Computed properties of YAgSe2 (P-421m)

The starting structure is a calculated one from the Alexandria database (agm002185298).

Method
The geometry is from r2SCAN (our DFT code, 500 eV cutoff) under symmetry constraints. Single-point runs followed with the hybrid HSE06 (VASP). Values from PBEsol (our DFT code) and the machine-learned potential PET-MAD-S 1.6 follow a separate relaxation.

Computing times, on virtual CPUs of a shared AMD EPYC server
Method | k-points | One run
r2SCAN (our DFT code) | 4×4×6 | 43 s on 1 CPU
PBEsol (our DFT code) | 4×4×6 | 28 s on 1 CPU
r2SCAN+D3(BJ)-ATM (our DFT code) | 4×4×6 | 27 s on 1 CPU
TASK (VASP) | 4×4×6 | not given
PBE0 (VASP) | 2×2×3 | not given
HSE06 (VASP) | 2×2×3 | not given
PET-MAD-S 1.6 | n/a | under 1 s on 1 CPU
One run is the wall time to compute the 8-atom cell from scratch, at fixed geometry with those k-points, plus any analysis of its bands, orbitals and charges, which differs between methods.

Structure
The crystal is tetragonal (P-421m). Its primitive cell in extended XYZ format, in Å:
8
Lattice="6.78 0 0 0 6.78 0 0 0 4.2824" pbc="T T T"
Se 2.024 1.366 3.104
Se 1.366 4.756 1.179
Se 4.756 5.414 3.104
Se 5.414 2.024 1.179
Y 3.39 0 0.93
Y 0 3.39 3.352
Ag 0 0 0
Ag 3.39 3.39 0

Stability
At 0 K, r2SCAN finds no imaginary vibration at the zone centre.

Properties
Property | Method and value
Band gap (eV) | r2SCAN gives 1.36, HSE06 gives 1.87, PBEsol gives 0.94
Formation energy (eV/atom) | r2SCAN gives −1.444, PBEsol gives −1.230, PET-MAD-S 1.6 gives −1.447
Volume per atom (Å³) | r2SCAN gives 24.61, PBEsol gives 23.45, PET-MAD-S 1.6 gives 24.56
Mean static permittivity | r2SCAN gives 17.1
Bulk modulus (GPa) | PBEsol gives 58, PET-MAD-S 1.6 gives 55
Harmonic-mean electron mass (m_e) | r2SCAN gives 0.385, PBEsol gives 0.323

In r2SCAN the gap is direct; the valence edge is mainly Se p; the conduction edge is mainly Y d and Ag s. PBE0 typically makes a semiconductor's gap 0.5 eV too wide. The hybrid PBE0 in the program VASP disagrees on the band gap, giving 2.54 eV.